Relaxed structures: InGaAl10N10As2

A uniaxial stress strained InGaAl10N10As2 along [100]. Positive strain is tensile. Indices refer to the conventional cell of the ordered crystal (P1). The atoms and the rest of the lattice relaxed, so that the only stress is the imposed one.

InGaAl10N10As2 (P1), +1% uniaxial strain along [100], relaxed in r2SCAN (VASP):
24
Lattice="-6.2402 -0.0155 -0.0119 -1.7539 -0.0338 -6.3414 1.2663 -7.6204 -3.7128" pbc="T T T"
N -6.537 -6.172 -8.414
Al -1.887 -5.271 -7.977
As -3.39 -6.996 -7.575
N -4.775 -3.917 -7.203
Al -5.305 -5.751 -7.038
Al -6.494 -3.035 -6.749
N -1.627 -4.282 -6.343
N -3.055 -1.586 -6.071
Al -3.346 -3.465 -5.902
Al -4.712 -0.9 -5.569
N -5.685 -6.309 -5.245
N -6.09 -2.093 -5.16
Al -1.005 -5.299 -4.813
In -1.587 -0.761 -4.68
As -2.57 -6.94 -4.375
N -3.893 -3.86 -4.037
Al -4.464 -5.701 -3.891
Al -5.608 -2.998 -3.573
N -0.739 -4.263 -3.192
Al -2.459 -3.461 -2.712
N -2.16 -1.572 -2.724
Al -3.86 -0.875 -2.329
N -5.313 -2.016 -1.954
Ga -0.771 -0.872 -1.497

InGaAl10N10As2 (P1), +1% uniaxial strain along [100], relaxed in PBEsol (VASP):
24
Lattice="-6.2664 -0.0167 0.0077 -1.7413 -0.0339 -6.2997 1.282 -7.6644 -3.6951" pbc="T T T"
N -6.549 -6.216 -8.344
Al -1.868 -5.295 -7.926
As -3.391 -7.022 -7.518
N -4.775 -3.941 -7.145
Al -5.321 -5.777 -6.975
Al -6.5 -3.053 -6.692
N -1.614 -4.3 -6.302
N -3.04 -1.602 -6.029
Al -3.341 -3.489 -5.857
Al -4.701 -0.93 -5.527
N -5.701 -6.351 -5.194
N -6.1 -2.098 -5.112
Al -0.988 -5.32 -4.784
In -1.573 -0.766 -4.647
As -2.57 -6.966 -4.342
N -3.9 -3.884 -4
Al -4.484 -5.726 -3.853
Al -5.62 -3.017 -3.533
N -0.733 -4.281 -3.171
Al -2.462 -3.485 -2.69
N -2.155 -1.59 -2.703
Al -3.858 -0.908 -2.307
N -5.333 -2.019 -1.925
Ga -0.764 -0.879 -1.488

InGaAl10N10As2 (P1), +2% uniaxial strain along [100], relaxed in r2SCAN (VASP):
24
Lattice="-6.3019 -0.03 -0.0095 -1.7685 -0.0329 -6.3294 1.263 -7.5873 -3.7008" pbc="T T T"
N -6.608 -6.166 -8.391
Al -1.9 -5.252 -7.958
As -3.423 -6.961 -7.558
N -4.832 -3.91 -7.183
Al -5.361 -5.746 -7.023
Al -6.563 -3.032 -6.732
N -1.643 -4.26 -6.327
N -3.101 -1.584 -6.057
Al -3.384 -3.463 -5.889
Al -4.766 -0.902 -5.558
N -5.749 -6.305 -5.228
N -6.157 -2.086 -5.146
Al -1.011 -5.28 -4.801
In -1.621 -0.772 -4.67
As -2.598 -6.901 -4.365
N -3.943 -3.851 -4.024
Al -4.514 -5.695 -3.88
Al -5.669 -2.994 -3.561
N -0.747 -4.242 -3.182
Al -2.489 -3.459 -2.703
N -2.195 -1.57 -2.713
Al -3.905 -0.878 -2.322
N -5.373 -2.01 -1.945
Ga -0.792 -0.872 -1.492

InGaAl10N10As2 (P1), +2% uniaxial strain along [100], relaxed in PBEsol (VASP):
24
Lattice="-6.3284 -0.0313 0.0148 -1.7517 -0.0323 -6.2775 1.2813 -7.639 -3.6779" pbc="T T T"
N -6.615 -6.215 -8.304
Al -1.875 -5.279 -7.896
As -3.421 -6.988 -7.488
N -4.827 -3.939 -7.111
Al -5.374 -5.775 -6.945
Al -6.563 -3.054 -6.66
N -1.626 -4.28 -6.275
N -3.081 -1.603 -6.002
Al -3.375 -3.49 -5.833
Al -4.751 -0.938 -5.504
N -5.762 -6.351 -5.164
N -6.163 -2.092 -5.085
Al -0.989 -5.304 -4.764
In -1.601 -0.777 -4.628
As -2.593 -6.931 -4.324
N -3.947 -3.881 -3.977
Al -4.531 -5.725 -3.834
Al -5.679 -3.019 -3.512
N -0.741 -4.262 -3.156
Al -2.491 -3.487 -2.675
N -2.191 -1.591 -2.685
Al -3.902 -0.918 -2.295
N -5.392 -2.015 -1.909
Ga -0.785 -0.881 -1.481

InGaAl10N10As2 (P1), +3% uniaxial strain along [100], relaxed in r2SCAN (VASP):
24
Lattice="-6.3638 -0.0433 -0.0053 -1.7815 -0.0312 -6.3107 1.2626 -7.5645 -3.6848" pbc="T T T"
N -6.676 -6.163 -8.358
Al -1.911 -5.238 -7.931
As -3.456 -6.932 -7.533
N -4.885 -3.907 -7.156
Al -5.415 -5.744 -6.999
Al -6.629 -3.033 -6.706
N -1.659 -4.242 -6.302
N -3.144 -1.585 -6.035
Al -3.42 -3.464 -5.867
Al -4.817 -0.909 -5.541
N -5.81 -6.302 -5.203
N -6.221 -2.081 -5.125
Al -1.015 -5.265 -4.783
In -1.65 -0.781 -4.655
As -2.623 -6.871 -4.35
N -3.99 -3.848 -4.005
Al -4.56 -5.693 -3.865
Al -5.728 -2.995 -3.544
N -0.756 -4.224 -3.167
Al -2.519 -3.46 -2.691
N -2.231 -1.572 -2.699
Al -3.95 -0.887 -2.314
N -5.431 -2.007 -1.932
Ga -0.813 -0.878 -1.486

InGaAl10N10As2 (P1), +3% uniaxial strain along [100], relaxed in PBEsol (VASP):
24
Lattice="-6.3906 -0.0448 0.0224 -1.7617 -0.0306 -6.2507 1.2824 -7.6184 -3.6584" pbc="T T T"
N -6.682 -6.214 -8.258
Al -1.882 -5.265 -7.859
As -3.452 -6.958 -7.452
N -4.876 -3.938 -7.072
Al -5.427 -5.775 -6.91
Al -6.625 -3.057 -6.624
N -1.638 -4.262 -6.242
N -3.122 -1.605 -5.971
Al -3.408 -3.492 -5.803
Al -4.799 -0.948 -5.478
N -5.823 -6.35 -5.129
N -6.224 -2.087 -5.055
Al -0.99 -5.29 -4.74
In -1.627 -0.787 -4.606
As -2.614 -6.902 -4.304
N -3.991 -3.881 -3.953
Al -4.577 -5.726 -3.811
Al -5.736 -3.023 -3.488
N -0.749 -4.244 -3.136
Al -2.52 -3.489 -2.658
N -2.227 -1.594 -2.666
Al -3.947 -0.93 -2.282
N -5.449 -2.012 -1.892
Ga -0.805 -0.884 -1.473

InGaAl10N10As2 (P1), +3% uniaxial strain along [100], other dimensions held, relaxed in r2SCAN (VASP):
24
Lattice="-6.3641 0.0017 -0.0154 -1.7916 -0.034 -6.3538 1.3115 -7.6532 -3.7247" pbc="T T T"
N -6.655 -6.183 -8.434
Al -1.896 -5.292 -7.995
As -3.442 -7.004 -7.597
N -4.866 -3.924 -7.22
Al -5.394 -5.767 -7.063
Al -6.613 -3.036 -6.767
N -1.648 -4.289 -6.355
N -3.135 -1.587 -6.081
Al -3.404 -3.479 -5.918
Al -4.809 -0.892 -5.586
N -5.781 -6.306 -5.258
N -6.205 -2.082 -5.175
Al -0.995 -5.314 -4.824
In -1.626 -0.782 -4.696
As -2.597 -6.946 -4.393
N -3.965 -3.867 -4.047
Al -4.529 -5.718 -3.909
Al -5.707 -2.999 -3.586
N -0.741 -4.269 -3.195
Al -2.498 -3.472 -2.72
N -2.219 -1.571 -2.728
Al -3.939 -0.868 -2.34
N -5.41 -2.008 -1.962
Ga -0.795 -0.895 -1.503

InGaAl10N10As2 (P1), +3% uniaxial strain along [100], other dimensions held, relaxed in PBEsol (VASP):
24
Lattice="-6.3908 0.0006 0.0001 -1.7838 -0.0343 -6.323 1.3247 -7.6873 -3.7122" pbc="T T T"
N -6.672 -6.218 -8.382
Al -1.881 -5.307 -7.958
As -3.447 -7.018 -7.558
N -4.87 -3.943 -7.176
Al -5.416 -5.786 -7.015
Al -6.623 -3.05 -6.725
N -1.639 -4.302 -6.324
N -3.123 -1.601 -6.05
Al -3.404 -3.5 -5.885
Al -4.803 -0.925 -5.556
N -5.8 -6.339 -5.218
N -6.22 -2.086 -5.138
Al -0.98 -5.327 -4.803
In -1.617 -0.789 -4.671
As -2.601 -6.963 -4.371
N -3.973 -3.885 -4.019
Al -4.554 -5.737 -3.879
Al -5.722 -3.014 -3.555
N -0.738 -4.282 -3.179
Al -2.504 -3.493 -2.704
N -2.216 -1.586 -2.711
Al -3.94 -0.903 -2.327
N -5.432 -2.01 -1.94
Ga -0.793 -0.898 -1.496
